Relaxed structures: Ca3ScAu4

In Ca3ScAu4, one Au atom in 16 (14-fold site) was replaced by Zn, Ga or Ag. All runs used one cell of 32 atoms, in which the atoms and the lattice relaxed.

Ca3ScAu4 (P4/mmm), relaxed in r2SCAN (doubtful: the k-mesh, or the interpolation on it, may be too coarse):
{"group": "P4/mmm", "cell": {"a": 3.535, "c": 14.296}, "sites": [["Au", "2h", 0.5, 0.5, 0.128], ["Au", "2h", 0.5, 0.5, 0.3955], ["Ca", "1a", 0, 0, 0], ["Ca", "2g", 0, 0, 0.2568], ["Sc", "1b", 0, 0, 0.5]]}

Ca3ScAu4 (P4/mmm), relaxed in PBEsol (doubtful: the k-mesh, or the interpolation on it, may be too coarse):
{"group": "P4/mmm", "cell": {"a": 3.501, "c": 14.173}, "sites": [["Au", "2h", 0.5, 0.5, 0.1279], ["Au", "2h", 0.5, 0.5, 0.3954], ["Ca", "1a", 0, 0, 0], ["Ca", "2g", 0, 0, 0.2566], ["Sc", "1b", 0, 0, 0.5]]}

Ca3ScAu4 (P4/mmm), relaxed in HSE06 (doubtful: the k-mesh, or the interpolation on it, may be too coarse):
{"group": "P4/mmm", "cell": {"a": 3.561, "c": 14.418}, "sites": [["Au", "2h", 0.5, 0.5, 0.1281], ["Au", "2h", 0.5, 0.5, 0.3967], ["Ca", "1a", 0, 0, 0], ["Ca", "2g", 0, 0, 0.2574], ["Sc", "1b", 0, 0, 0.5]]}

Zn substituting for Au (14-fold site) in Ca3ScAu4 (P4/mmm), 1 in 16, relaxed in r2SCAN (doubtful: the k-mesh, or the interpolation on it, may be too coarse):
{"group": "I4mm", "cell": {"a": 7.072, "c": 28.612}, "sites": [["Au", "2a", 0, 0, 0.0521], ["Au", "2a", 0, 0, 0.1884], ["Au", "2a", 0, 0, 0.4466], ["Au", "2a", 0, 0, 0.5518], ["Au", "2a", 0, 0, 0.6853], ["Au", "2a", 0, 0, 0.8143], ["Au", "2a", 0, 0, 0.9479], ["Au", "4b", 0, 0.5, 0.0524], ["Au", "4b", 0, 0.5, 0.1856], ["Au", "4b", 0, 0.5, 0.3141], ["Au", "4b", 0, 0.5, 0.4481], ["Ca", "8c", 0.2487, 0.2487, 0.7498], ["Ca", "8c", 0.2491, 0.2491, 0.1214], ["Ca", "8c", 0.2493, 0.2493, 0.8787], ["Sc", "8c", 0.2497, 0.2497, 0.5002], ["Zn", "2a", 0, 0, 0.3132]]}

Zn substituting for Au (14-fold site) in Ca3ScAu4 (P4/mmm), 1 in 16, relaxed in PBEsol (doubtful: the k-mesh, or the interpolation on it, may be too coarse):
{"group": "I4mm", "cell": {"a": 7.002, "c": 28.389}, "sites": [["Au", "2a", 0, 0, 0.0521], ["Au", "2a", 0, 0, 0.1882], ["Au", "2a", 0, 0, 0.4468], ["Au", "2a", 0, 0, 0.5519], ["Au", "2a", 0, 0, 0.6852], ["Au", "2a", 0, 0, 0.8143], ["Au", "2a", 0, 0, 0.9479], ["Au", "4b", 0, 0.5, 0.0524], ["Au", "4b", 0, 0.5, 0.1856], ["Au", "4b", 0, 0.5, 0.314], ["Au", "4b", 0, 0.5, 0.448], ["Ca", "8c", 0.2484, 0.2484, 0.7497], ["Ca", "8c", 0.2491, 0.2491, 0.8787], ["Ca", "8c", 0.2492, 0.2492, 0.1215], ["Sc", "8c", 0.2497, 0.2497, 0.5001], ["Zn", "2a", 0, 0, 0.3131]]}

Zn substituting for Au (14-fold site) in Ca3ScAu4 (P4/mmm), 1 in 16, relaxed in HSE06 (doubtful: the k-mesh, or the interpolation on it, may be too coarse):
{"group": "I4mm", "cell": {"a": 7.118, "c": 28.941}, "sites": [["Au", "2a", 0, 0, 0.0515], ["Au", "2a", 0, 0, 0.1885], ["Au", "2a", 0, 0, 0.4471], ["Au", "2a", 0, 0, 0.5511], ["Au", "2a", 0, 0, 0.6851], ["Au", "2a", 0, 0, 0.8142], ["Au", "2a", 0, 0, 0.9486], ["Au", "4b", 0, 0.5, 0.0517], ["Au", "4b", 0, 0.5, 0.1854], ["Au", "4b", 0, 0.5, 0.3141], ["Au", "4b", 0, 0.5, 0.4487], ["Ca", "8c", 0.2483, 0.2483, 0.7497], ["Ca", "8c", 0.2488, 0.2488, 0.879], ["Ca", "8c", 0.2491, 0.2491, 0.1212], ["Sc", "8c", 0.2498, 0.2498, 0.5002], ["Zn", "2a", 0, 0, 0.3133]]}

Ga substituting for Au (14-fold site) in Ca3ScAu4 (P4/mmm), 1 in 16, relaxed in r2SCAN (doubtful: the k-mesh, or the interpolation on it, may be too coarse):
{"group": "I4mm", "cell": {"a": 7.044, "c": 28.869}, "sites": [["Au", "2a", 0, 0, 0.0511], ["Au", "2a", 0, 0, 0.1879], ["Au", "2a", 0, 0, 0.4483], ["Au", "2a", 0, 0, 0.5524], ["Au", "2a", 0, 0, 0.6849], ["Au", "2a", 0, 0, 0.8145], ["Au", "2a", 0, 0, 0.9478], ["Au", "4b", 0, 0.5, 0.0524], ["Au", "4b", 0, 0.5, 0.1853], ["Au", "4b", 0, 0.5, 0.3139], ["Au", "4b", 0, 0.5, 0.4484], ["Ca", "8c", 0.2487, 0.2487, 0.1212], ["Ca", "8c", 0.2489, 0.2489, 0.7497], ["Ca", "8c", 0.2496, 0.2496, 0.379], ["Ga", "2a", 0, 0, 0.3129], ["Sc", "8c", 0.2499, 0.2499, 0.0002]]}

Ga substituting for Au (14-fold site) in Ca3ScAu4 (P4/mmm), 1 in 16, relaxed in PBEsol (doubtful: the k-mesh, or the interpolation on it, may be too coarse):
{"group": "I4mm", "cell": {"a": 6.971, "c": 28.674}, "sites": [["Au", "2a", 0, 0, 0.0512], ["Au", "2a", 0, 0, 0.1881], ["Au", "2a", 0, 0, 0.4481], ["Au", "2a", 0, 0, 0.5523], ["Au", "2a", 0, 0, 0.6848], ["Au", "2a", 0, 0, 0.8146], ["Au", "2a", 0, 0, 0.9479], ["Au", "4b", 0, 0.5, 0.0523], ["Au", "4b", 0, 0.5, 0.1854], ["Au", "4b", 0, 0.5, 0.3139], ["Au", "4b", 0, 0.5, 0.4483], ["Ca", "8c", 0.2486, 0.2486, 0.7496], ["Ca", "8c", 0.2487, 0.2487, 0.1213], ["Ca", "8c", 0.2499, 0.2499, 0.3789], ["Ga", "2a", 0, 0, 0.3129], ["Sc", "8c", 0.25, 0.25, 0.5002]]}

Ga substituting for Au (14-fold site) in Ca3ScAu4 (P4/mmm), 1 in 16, relaxed in HSE06 (doubtful: the k-mesh, or the interpolation on it, may be too coarse):
{"group": "I4mm", "cell": {"a": 7.083, "c": 29.231}, "sites": [["Au", "2a", 0, 0, 0.0503], ["Au", "2a", 0, 0, 0.1882], ["Au", "2a", 0, 0, 0.4491], ["Au", "2a", 0, 0, 0.5517], ["Au", "2a", 0, 0, 0.6846], ["Au", "2a", 0, 0, 0.8146], ["Au", "2a", 0, 0, 0.9485], ["Au", "4b", 0, 0.5, 0.0517], ["Au", "4b", 0, 0.5, 0.1853], ["Au", "4b", 0, 0.5, 0.3139], ["Au", "4b", 0, 0.5, 0.4492], ["Ca", "8c", 0.2485, 0.2485, 0.1209], ["Ca", "8c", 0.2488, 0.2488, 0.7497], ["Ca", "8c", 0.2496, 0.2496, 0.3791], ["Ga", "2a", 0, 0, 0.3129], ["Sc", "8c", 0.2497, 0.2497, 0.0003]]}

Ag substituting for Au (14-fold site) in Ca3ScAu4 (P4/mmm), 1 in 16, relaxed in r2SCAN (doubtful: the k-mesh, or the interpolation on it, may be too coarse):
{"group": "I4mm", "cell": {"a": 7.074, "c": 28.635}, "sites": [["Ag", "2a", 0, 0, 0.3137], ["Au", "2a", 0, 0, 0.0522], ["Au", "2a", 0, 0, 0.1875], ["Au", "2a", 0, 0, 0.4472], ["Au", "2a", 0, 0, 0.5521], ["Au", "2a", 0, 0, 0.685], ["Au", "2a", 0, 0, 0.8142], ["Au", "2a", 0, 0, 0.9481], ["Au", "4b", 0, 0.5, 0.0524], ["Au", "4b", 0, 0.5, 0.1855], ["Au", "4b", 0, 0.5, 0.314], ["Au", "4b", 0, 0.5, 0.4481], ["Ca", "8c", 0.2476, 0.2476, 0.7494], ["Ca", "8c", 0.2481, 0.2481, 0.8791], ["Ca", "8c", 0.2495, 0.2495, 0.1214], ["Sc", "8c", 0.2497, 0.2497, 0.5001]]}

Ag substituting for Au (14-fold site) in Ca3ScAu4 (P4/mmm), 1 in 16, relaxed in PBEsol (doubtful: the k-mesh, or the interpolation on it, may be too coarse):
{"group": "I4mm", "cell": {"a": 7.007, "c": 28.378}, "sites": [["Ag", "2a", 0, 0, 0.3136], ["Au", "2a", 0, 0, 0.0522], ["Au", "2a", 0, 0, 0.1874], ["Au", "2a", 0, 0, 0.4473], ["Au", "2a", 0, 0, 0.5522], ["Au", "2a", 0, 0, 0.685], ["Au", "2a", 0, 0, 0.8142], ["Au", "2a", 0, 0, 0.948], ["Au", "4b", 0, 0.5, 0.0524], ["Au", "4b", 0, 0.5, 0.1856], ["Au", "4b", 0, 0.5, 0.314], ["Au", "4b", 0, 0.5, 0.448], ["Ca", "8c", 0.2477, 0.2477, 0.7494], ["Ca", "8c", 0.2483, 0.2483, 0.8789], ["Ca", "8c", 0.2495, 0.2495, 0.1216], ["Sc", "8c", 0.2497, 0.2497, 0.5001]]}

Ag substituting for Au (14-fold site) in Ca3ScAu4 (P4/mmm), 1 in 16, relaxed in HSE06 (doubtful: the k-mesh, or the interpolation on it, may be too coarse):
{"group": "I4mm", "cell": {"a": 7.129, "c": 28.902}, "sites": [["Ag", "2a", 0, 0, 0.3138], ["Au", "2a", 0, 0, 0.0516], ["Au", "2a", 0, 0, 0.1874], ["Au", "2a", 0, 0, 0.4479], ["Au", "2a", 0, 0, 0.5515], ["Au", "2a", 0, 0, 0.6849], ["Au", "2a", 0, 0, 0.8143], ["Au", "2a", 0, 0, 0.9487], ["Au", "4b", 0, 0.5, 0.0518], ["Au", "4b", 0, 0.5, 0.1854], ["Au", "4b", 0, 0.5, 0.3141], ["Au", "4b", 0, 0.5, 0.4487], ["Ca", "8c", 0.2475, 0.2475, 0.7493], ["Ca", "8c", 0.248, 0.248, 0.8795], ["Ca", "8c", 0.2495, 0.2495, 0.1211], ["Sc", "8c", 0.2498, 0.2498, 0.5001]]}
